Orthorhombic Sc5Cr from first principles

This crystal was modelled from Ti5Cr (Cmmm) by replacing Ti by Sc.

How was it computed?
The geometry is from r2SCAN (500 eV cutoff) under symmetry constraints. Values from the hybrid HSE06 and PBEsol follow a separate relaxation.

Computing times, on virtual CPUs of a shared AMD EPYC server
Method | k-points | One run
r2SCAN | 9×9×13 | 3.9 min on 4 CPUs
PBEsol | 9×9×13 | 90 s on 1 CPU
r2SCAN (second run) | 9×9×13 | 2.7 min on 2 CPUs
HSE06 | 7×7×11 | 1.7 min on 16 CPUs
One run is the wall time to compute the 6-atom cell from scratch, at fixed geometry with those k-points, plus any analysis of its bands, orbitals and charges, which differs between methods.

r2SCAN tends to overstate a metal's moments. HSE06 tends to make a metal's bands too wide and its moments too large, so a GGA is often nearer to measurement. The density of states is a broadened average over interpolated bands, and can be 20% or more from the value at the Fermi level itself. Bulk Sc5Cr was computed with parallel spins. At its relaxed geometry under PBEsol, the lower of two antiparallel starts ends about 50 meV per magnetic atom lower, so the moment, gap and stability given are not the ground state's. That test may not hold for r2SCAN, which finds much larger moments.

Where are the atoms?
data_Sc5Cr
_symmetry_space_group_name_H-M 'Cmmm'
_symmetry_Int_Tables_number 65
_cell_length_a 5.044
_cell_length_b 15.805
_cell_length_c 3.465
_cell_angle_alpha 90
_cell_angle_beta 90
_cell_angle_gamma 90
loop_
_atom_site_label
_atom_site_fract_x
_atom_site_fract_y
_atom_site_fract_z
Sc1 0 0 0
Sc2 0 0.361 0
Sc3 0 0.1824 0.5
Cr1 0 0.5 0.5

What does the calculation predict?
Property | r2SCAN | HSE06 | PBEsol
Formation energy (eV/atom) | 0.053 | n/a | 0.152
Spin moment per atom (μB) | 0.63 | 0.14 | 0.52
Volume per atom (Å³) | 23.02 | n/a | 21.54
Bulk modulus (GPa) | n/a | n/a | 62
Density of states at E_F (states/eV per atom) | 1.30 | 0.68 | 1.50
Shear modulus (GPa) | n/a | n/a | 34

It has no band gap in r2SCAN, and the states at the Fermi level are mainly Sc d. It has none in HSE06 either.

What is known of its stability?
At 0 K, r2SCAN finds no imaginary vibration at the zone centre. In r2SCAN it is unstable against its elements.